Relaxed structures: ZnO

Films of ZnO with (100) faces were cut to different thicknesses. Each has the bulk's composition, and bare surfaces. The in-plane lattice was held at the bulk's, and all atoms relaxed.

ZnO (Pnma), relaxed in r2SCAN+D3(BJ)-ATM:
{"group": "Pnma", "cell": {"a": 11.369, "b": 3.293, "c": 5.105}, "sites": [["O", "4c", 0.044, 0.25, 0.7839], ["O", "4c", 0.2103, 0.25, 0.2972], ["Zn", "4c", 0.0448, 0.25, 0.2084], ["Zn", "4c", 0.2088, 0.25, 0.6859]]}

The (100) surface of ZnO (Pnma), 8.5 Å film, relaxed in HSE06:
12
Lattice="3.3001 0 0 0 5.2357 0 0 0 19.6984" pbc="T T F"
O 0.825 4.235 6.624
Zn 0.825 0.812 6.991
Zn 2.475 3.589 7.292
O 2.475 1.612 7.492
O 2.475 3.754 9.396
Zn 2.475 1.789 9.549
Zn 0.825 4.406 10.15
O 0.825 1.137 10.302
O 0.825 4.23 12.207
Zn 0.825 0.971 12.406
Zn 2.475 3.43 12.707
O 2.475 1.617 13.074

The (100) surface of ZnO (Pnma), 8.5 Å film, relaxed in PBEsol:
12
Lattice="3.2871 0 0 0 5.1808 0 0 0 19.6984" pbc="T T F"
O 0.822 4.157 6.565
Zn 0.822 0.752 7.078
Zn 2.465 3.532 7.254
O 2.465 1.574 7.552
O 2.465 3.783 9.342
Zn 2.465 1.826 9.587
Zn 0.822 4.416 10.111
O 0.822 1.193 10.357
O 0.822 4.164 12.146
Zn 0.822 0.942 12.444
Zn 2.465 3.343 12.62
O 2.465 1.567 13.133

The (100) surface of ZnO (Pnma), 8.5 Å film, relaxed in r2SCAN:
12
Lattice="3.2939 0 0 0 5.1587 0 0 0 19.6984" pbc="T T F"
O 0.823 4.138 6.57
Zn 0.823 0.771 7.031
Zn 2.47 3.526 7.263
O 2.47 1.562 7.538
O 2.47 3.762 9.349
Zn 2.47 1.799 9.572
Zn 0.823 4.378 10.126
O 0.823 1.182 10.349
O 0.823 4.142 12.16
Zn 0.823 0.947 12.435
Zn 2.47 3.35 12.667
O 2.47 1.559 13.129

The (100) surface of ZnO (Pnma), 8.5 Å film, relaxed in r2SCAN+D3(BJ)-ATM:
12
Lattice="3.2929 0 0 0 5.1069 0 0 0 19.6984" pbc="T T F"
O 0.823 4.08 6.543
Zn 0.823 0.757 7.032
Zn 2.47 3.49 7.253
O 2.47 1.533 7.554
O 2.47 3.751 9.33
Zn 2.47 1.79 9.578
Zn 0.823 4.344 10.12
O 0.823 1.197 10.368
O 0.823 4.086 12.144
Zn 0.823 0.937 12.446
Zn 2.47 3.311 12.667
O 2.47 1.527 13.156

The (100) surface of ZnO (Pnma), 14.2 Å film, relaxed in HSE06:
20
Lattice="3.3001 0 0 0 5.2357 0 0 0 25.3655" pbc="T T F"
O 0.825 4.157 6.606
Zn 0.825 0.735 6.954
Zn 2.475 3.537 7.314
O 2.475 1.536 7.474
O 2.475 3.674 9.39
Zn 2.475 1.704 9.496
O 0.825 1.034 10.312
Zn 0.825 4.265 10.266
Zn 0.825 1.551 12.202
O 0.825 3.719 12.161
O 2.475 1.517 13.205
Zn 2.475 3.685 13.163
Zn 2.475 0.97 15.099
O 2.475 4.202 15.054
Zn 0.825 3.531 15.87
O 0.825 1.561 15.975
O 0.825 3.7 17.892
Zn 0.825 1.698 18.052
Zn 2.475 4.501 18.412
O 2.475 1.079 18.759

The (100) surface of ZnO (Pnma), 14.2 Å film, relaxed in PBEsol:
20
Lattice="3.2871 0 0 0 5.1808 0 0 0 25.3655" pbc="T T F"
O 0.822 4.061 6.569
Zn 0.822 0.67 7.023
Zn 2.465 3.474 7.302
O 2.465 1.487 7.513
O 2.465 3.653 9.37
Zn 2.465 1.688 9.521
O 0.822 1.027 10.331
Zn 0.822 4.215 10.256
O 0.822 3.688 12.146
Zn 0.822 1.512 12.218
Zn 2.465 3.669 13.147
O 2.465 1.493 13.219
O 2.465 4.154 15.034
Zn 2.465 0.966 15.11
Zn 0.822 3.493 15.844
O 0.822 1.527 15.995
O 0.822 3.694 17.853
Zn 0.822 1.707 18.064
Zn 2.465 4.511 18.342
O 2.465 1.12 18.797

The (100) surface of ZnO (Pnma), 14.2 Å film, relaxed in r2SCAN:
20
Lattice="3.2939 0 0 0 5.1587 0 0 0 25.3655" pbc="T T F"
O 0.823 4.045 6.566
Zn 0.823 0.689 6.975
Zn 2.47 3.467 7.299
O 2.47 1.476 7.497
O 2.47 3.64 9.366
Zn 2.47 1.67 9.503
O 0.823 1.03 10.323
Zn 0.823 4.193 10.254
Zn 0.823 1.498 12.216
O 0.823 3.681 12.152
Zn 2.47 3.661 13.149
O 2.47 1.478 13.214
O 2.47 4.129 15.042
Zn 2.47 0.965 15.111
Zn 0.823 3.489 15.862
O 0.823 1.519 15.999
O 0.823 3.682 17.869
Zn 0.823 1.692 18.066
Zn 2.47 4.47 18.391
O 2.47 1.113 18.8

The (100) surface of ZnO (Pnma), 14.2 Å film, relaxed in r2SCAN+D3(BJ)-ATM:
20
Lattice="3.2929 0 0 0 5.1069 0 0 0 25.3655" pbc="T T F"
O 0.823 3.994 6.545
Zn 0.823 0.688 6.96
Zn 2.47 3.442 7.298
O 2.47 1.455 7.5
O 2.47 3.619 9.357
Zn 2.47 1.648 9.499
O 0.823 1.033 10.325
Zn 0.823 4.148 10.252
Zn 0.823 1.471 12.221
O 0.823 3.657 12.151
Zn 2.47 3.636 13.145
O 2.47 1.45 13.214
O 2.47 4.074 15.04
Zn 2.47 0.959 15.113
Zn 0.823 3.459 15.866
O 0.823 1.488 16.008
O 0.823 3.652 17.866
Zn 0.823 1.665 18.068
Zn 2.47 4.419 18.406
O 2.47 1.113 18.82

The (100) surface of ZnO (Pnma), 19.8 Å film, relaxed in HSE06:
28
Lattice="3.3001 0 0 0 5.2357 0 0 0 31.0326" pbc="T T F"
O 0.825 4.194 6.601
Zn 0.825 0.774 6.942
Zn 2.475 3.577 7.311
O 2.475 1.574 7.462
O 2.475 3.706 9.388
Zn 2.475 1.735 9.483
O 0.825 1.064 10.3
Zn 0.825 4.295 10.268
Zn 0.825 1.599 12.183
O 0.825 3.742 12.16
O 2.475 1.544 13.191
Zn 2.475 3.718 13.178
Zn 2.475 0.985 15.058
O 2.475 4.227 15.057
O 0.825 1.609 15.975
Zn 0.825 3.603 15.975
O 0.825 4.162 17.842
Zn 0.825 1.1 17.854
Zn 2.475 4.217 18.85
O 2.475 1.124 18.872
O 2.475 3.682 20.733
Zn 2.475 1.678 20.765
Zn 0.825 4.353 21.549
O 0.825 1.088 21.645
O 0.825 4.192 23.571
Zn 0.825 0.959 23.722
Zn 2.475 3.392 24.09
O 2.475 1.576 24.431

The (100) surface of ZnO (Pnma), 19.8 Å film, relaxed in PBEsol:
28
Lattice="3.2871 0 0 0 5.1808 0 0 0 31.0326" pbc="T T F"
O 0.822 4.112 6.573
Zn 0.822 0.725 7.012
Zn 2.465 3.529 7.31
O 2.465 1.539 7.503
O 2.465 3.693 9.378
Zn 2.465 1.726 9.512
O 0.822 1.064 10.321
Zn 0.822 4.252 10.268
Zn 0.822 1.571 12.2
O 0.822 3.724 12.158
O 2.465 1.529 13.203
Zn 2.465 3.709 13.175
Zn 2.465 0.989 15.067
O 2.465 4.186 15.054
O 0.822 1.595 15.978
Zn 0.822 3.58 15.965
O 0.822 4.12 17.829
Zn 0.822 1.118 17.857
Zn 2.465 4.161 18.833
O 2.465 1.133 18.874
O 2.465 3.655 20.711
Zn 2.465 1.661 20.764
Zn 0.822 4.316 21.521
O 0.822 1.102 21.655
O 0.822 4.13 23.529
Zn 0.822 0.938 23.723
Zn 2.465 3.315 24.02
O 2.465 1.522 24.46

The (100) surface of ZnO (Pnma), 19.8 Å film, relaxed in r2SCAN:
28
Lattice="3.2939 0 0 0 5.1587 0 0 0 31.0326" pbc="T T F"
O 0.823 4.095 6.562
Zn 0.823 0.741 6.958
Zn 2.47 3.52 7.299
O 2.47 1.527 7.481
O 2.47 3.679 9.365
Zn 2.47 1.707 9.487
O 0.823 1.067 10.307
Zn 0.823 4.23 10.258
Zn 0.823 1.555 12.192
O 0.823 3.714 12.154
O 2.47 1.511 13.193
Zn 2.47 3.7 13.167
Zn 2.47 0.988 15.064
O 2.47 4.159 15.053
O 0.823 1.579 15.98
Zn 0.823 3.567 15.969
O 0.823 4.091 17.84
Zn 0.823 1.12 17.865
Zn 2.47 4.135 18.84
O 2.47 1.135 18.879
O 2.47 3.647 20.726
Zn 2.47 1.651 20.775
Zn 0.823 4.287 21.545
O 0.823 1.1 21.667
O 0.823 4.106 23.552
Zn 0.823 0.94 23.734
Zn 2.47 3.32 24.075
O 2.47 1.515 24.471

The (100) surface of ZnO (Pnma), 19.8 Å film, relaxed in r2SCAN+D3(BJ)-ATM:
28
Lattice="3.2929 0 0 0 5.1069 0 0 0 31.0326" pbc="T T F"
O 0.823 4.038 6.54
Zn 0.823 0.735 6.943
Zn 2.47 3.49 7.296
O 2.47 1.501 7.483
O 2.47 3.655 9.356
Zn 2.47 1.683 9.482
O 0.823 1.068 10.308
Zn 0.823 4.183 10.255
Zn 0.823 1.528 12.195
O 0.823 3.69 12.154
O 2.47 1.484 13.19
Zn 2.47 3.677 13.162
Zn 2.47 0.986 15.065
O 2.47 4.108 15.051
O 0.823 1.555 15.982
Zn 0.823 3.54 15.967
O 0.823 4.038 17.842
Zn 0.823 1.124 17.871
Zn 2.47 4.082 18.837
O 2.47 1.137 18.879
O 2.47 3.621 20.725
Zn 2.47 1.63 20.778
Zn 0.823 4.236 21.55
O 0.823 1.102 21.677
O 0.823 4.055 23.549
Zn 0.823 0.937 23.737
Zn 2.47 3.289 24.09
O 2.47 1.485 24.492
